Relaxed structures: CdCl2

One point defect at a time was put into CdCl2: Cd vacancy; Cl vacancy; Cl interstitial. The perfect cell has 48 atoms. Its lattice was held, and the atoms relaxed.

CdCl2 (R-3m), relaxed in r2SCAN+D3(BJ):
{"group": "R-3m", "cell": {"a": 3.84, "c": 17.499}, "sites": [["Cd", "3a", 0, 0, 0], ["Cl", "6c", 0, 0, 0.2515]]}

A neutral Cd vacancy in CdCl2 (R-3m), 48-atom cell, spin-polarized, relaxed in r2SCAN+D3(BJ):
{"group": "R-3m", "cell": {"a": 15.36, "c": 17.499}, "sites": [["Cd", "9e", 0, 0.5, 0], ["Cd", "18f", 0, 0.2466, 0], ["Cd", "18h", 0.0836, 0.1671, 0.6668], ["Cl", "6c", 0, 0, 0.2513], ["Cl", "18h", 0.0012, 0.5006, 0.251], ["Cl", "18h", 0.0833, 0.1666, 0.415], ["Cl", "18h", 0.0837, 0.1674, 0.919], ["Cl", "36i", 0.0001, 0.2506, 0.7484]]}

A neutral Cd vacancy in CdCl2 (R-3m), 48-atom cell, spin-polarized, relaxed in PBE+D3(BJ):
{"group": "R-3m", "cell": {"a": 15.426, "c": 17.575}, "sites": [["Cd", "9e", 0, 0.5, 0], ["Cd", "18f", 0, 0.2449, 0], ["Cd", "18h", 0.0837, 0.1673, 0.6665], ["Cl", "6c", 0, 0, 0.2517], ["Cl", "18h", 0.0013, 0.5007, 0.2504], ["Cl", "18h", 0.0833, 0.1666, 0.4153], ["Cl", "18h", 0.0854, 0.1707, 0.9166], ["Cl", "36i", 0.0003, 0.2511, 0.7482]]}

A neutral Cl vacancy in CdCl2 (R-3m), 48-atom cell, spin-polarized, relaxed in r2SCAN+D3(BJ):
{"group": "R3m", "cell": {"a": 15.36, "c": 17.499}, "sites": [["Cd", "3a", 0, 0, 0.9979], ["Cd", "9b", 0.0001, 0.5001, 0.0003], ["Cd", "9b", 0.0835, 0.1671, 0.667], ["Cd", "9b", 0.1544, 0.0772, 0.3313], ["Cd", "18c", 0.0021, 0.2518, 0.0002], ["Cl", "3a", 0, 0, 0.7487], ["Cl", "9b", 0.0839, 0.1679, 0.9175], ["Cl", "9b", 0.0844, 0.1688, 0.4186], ["Cl", "9b", 0.1654, 0.0827, 0.0813], ["Cl", "9b", 0.1667, 0.0834, 0.5855], ["Cl", "9b", 0.1673, 0.3345, 0.586], ["Cl", "9b", 0.1691, 0.3382, 0.0797], ["Cl", "18c", 0.0001, 0.2506, 0.7485], ["Cl", "18c", 0.0007, 0.2463, 0.2515]]}

A neutral Cl vacancy in CdCl2 (R-3m), 48-atom cell, spin-polarized, relaxed in PBE+D3(BJ):
{"group": "R3m", "cell": {"a": 15.426, "c": 17.575}, "sites": [["Cd", "3a", 0, 0, 0.9979], ["Cd", "9b", 0.0835, 0.1671, 0.667], ["Cd", "9b", 0.1553, 0.0777, 0.3322], ["Cd", "9b", 0.1667, 0.3334, 0.3335], ["Cd", "18c", 0.002, 0.2517, 0], ["Cl", "3a", 0, 0, 0.7488], ["Cl", "9b", 0.0839, 0.1678, 0.9171], ["Cl", "9b", 0.0846, 0.1692, 0.4191], ["Cl", "9b", 0.1654, 0.0827, 0.0814], ["Cl", "9b", 0.1667, 0.0833, 0.5852], ["Cl", "9b", 0.1673, 0.3345, 0.5856], ["Cl", "9b", 0.1687, 0.3374, 0.08], ["Cl", "18c", 0.0001, 0.2506, 0.7486], ["Cl", "18c", 0.0008, 0.2462, 0.2513]]}

A neutral Cl interstitial in CdCl2 (R-3m), 48-atom cell, spin-polarized, relaxed in r2SCAN+D3(BJ):
49
Lattice="0 -8.8684 5.833 7.6802 4.4342 5.833 -7.6802 4.4342 5.833" pbc="T T T"
Cl -2.476 2.742 4.307
Cl -0.048 -0.053 4.439
Cl 3.843 -0.064 4.419
Cl 5.739 3.219 4.419
Cl 1.918 3.236 4.501
Cd 0.017 -2.314 5.727
Cd 1.925 1.004 5.836
Cd 3.855 4.347 5.836
Cd 3.828 -2.288 5.869
Cd 5.73 1.035 5.892
Cd -3.87 4.315 5.857
Cd 7.657 4.344 5.869
Cd -3.847 -2.304 5.966
Cd -1.999 0.904 6.001
Cd 0.086 4.294 6.185
Cl 0.07 -4.565 7.076
Cl 1.899 -1.199 7.246
Cl 5.75 5.471 7.246
Cl -3.745 -4.523 7.344
Cl -1.874 -1.282 7.344
Cl 5.725 -1.166 7.332
Cl -0.05 2.063 7.35
Cl 3.8 2.15 7.311
Cl 7.634 2.141 7.332
Cl -5.761 5.465 7.262
Cl -1.96 5.475 7.302
Cl 1.95 5.527 7.35
Cl -5.793 -1.18 7.38
Cl -3.898 2.123 7.378
Cl -1.026 -3.932 9.886
Cl 0.15 -1.579 10.14
Cl -3.843 -2.306 10.247
Cl 5.713 1.046 10.23
Cl -5.72 1.057 10.179
Cl 3.783 -2.285 10.272
Cl -1.948 1.115 10.282
Cl 1.953 1.139 10.33
Cl 3.752 4.254 10.329
Cl -0.025 4.358 10.297
Cl 1.822 7.645 10.282
Cd -5.736 -1.213 11.553
Cd 5.774 -1.21 11.56
Cd -1.91 -1.158 11.691
Cd 1.98 -1.074 11.835
Cd -0.019 2.154 11.754
Cd 1.887 5.455 11.753
Cl -3.851 -0.096 13.095
Cl -0.026 -0.039 13.212
Cl -0.014 2.072 16.012

A neutral Cl interstitial in CdCl2 (R-3m), 48-atom cell, spin-polarized, relaxed in PBE+D3(BJ):
49
Lattice="0 -8.9062 5.8582 7.713 4.4531 5.8582 -7.713 4.4531 5.8582" pbc="T T T"
Cl -2.502 2.761 4.311
Cl -0.044 -0.05 4.452
Cl 1.941 3.241 4.525
Cd 0.014 -2.324 5.745
Cd 3.845 -2.299 5.898
Cd 1.941 1.005 5.862
Cd 5.757 1.038 5.922
Cd -3.889 4.333 5.895
Cd 3.877 4.36 5.862
Cd 7.691 4.363 5.898
Cd -3.869 -2.31 5.979
Cd -2.005 0.917 6.014
Cd 0.089 4.311 6.24
Cl 0.065 -4.582 7.107
Cl 1.905 -1.206 7.279
Cl -5.788 5.492 7.3
Cl -1.976 5.503 7.348
Cl 5.775 5.497 7.279
Cl -3.772 -4.54 7.365
Cl -1.889 -1.279 7.365
Cl -5.817 -1.186 7.413
Cl 5.75 -1.173 7.371
Cl -3.911 2.131 7.414
Cl -0.052 2.068 7.39
Cl 3.821 2.156 7.352
Cl 7.668 2.151 7.371
Cl 1.961 5.554 7.39
Cl -0.998 -3.967 9.948
Cl 0.136 -1.576 10.168
Cl -5.744 1.061 10.217
Cl -3.849 -2.322 10.292
Cl 3.799 -2.3 10.31
Cl -1.957 1.121 10.326
Cl 5.736 1.051 10.263
Cl -3.848 4.385 10.294
Cl -0.025 4.377 10.34
Cl -1.943 7.684 10.294
Cl 1.828 7.678 10.326
Cl 1.953 1.146 10.361
Cl 3.762 4.279 10.361
Cd -5.76 -1.218 11.596
Cd 5.797 -1.213 11.603
Cd -1.92 -1.161 11.753
Cd -0.02 2.163 11.807
Cd 1.894 5.479 11.807
Cd 1.981 -1.085 11.872
Cl -3.873 -0.097 13.158
Cl -0.023 -0.041 13.272
Cl -0.013 2.081 16.075
